Relaxed structures: CuInSe2

Biaxial strain was applied to CuInSe2 in the (001) plane. Positive strain is tensile. The atoms and the rest of the lattice relaxed, so that the only stress is the imposed one.

CuInSe2 (I-42d), -1.5% biaxial strain in the (001) plane, relaxed in PBEsol:
{"group": "I-42d", "cell": {"a": 5.676, "c": 11.828}, "sites": [["Cu", "4a", 0, 0, 0], ["In", "4b", 0, 0, 0.5], ["Se", "8d", 0.2149, 0.25, 0.125]]}

CuInSe2 (I-42d), -0.75% biaxial strain in the (001) plane, relaxed in PBEsol:
{"group": "I-42d", "cell": {"a": 5.719, "c": 11.714}, "sites": [["Cu", "4a", 0, 0, 0], ["In", "4b", 0, 0, 0.5], ["Se", "8d", 0.2154, 0.25, 0.125]]}

CuInSe2 (I-42d), +0.75% biaxial strain in the (001) plane, relaxed in PBEsol:
{"group": "I-42d", "cell": {"a": 5.805, "c": 11.481}, "sites": [["Cu", "4a", 0, 0, 0], ["In", "4b", 0, 0, 0.5], ["Se", "8d", 0.2164, 0.25, 0.125]]}

CuInSe2 (I-42d), +1.5% biaxial strain in the (001) plane, relaxed in PBEsol:
{"group": "I-42d", "cell": {"a": 5.849, "c": 11.365}, "sites": [["Cu", "4a", 0, 0, 0], ["In", "4b", 0, 0, 0.5], ["Se", "8d", 0.2169, 0.25, 0.125]]}

CuInSe2 (I-42d), +1.5% biaxial strain in the (001) plane, other dimensions held, relaxed in PBEsol:
{"group": "I-42d", "cell": {"a": 5.849, "c": 11.599}, "sites": [["Cu", "4a", 0, 0, 0], ["In", "4b", 0, 0, 0.5], ["Se", "8d", 0.217, 0.25, 0.125]]}
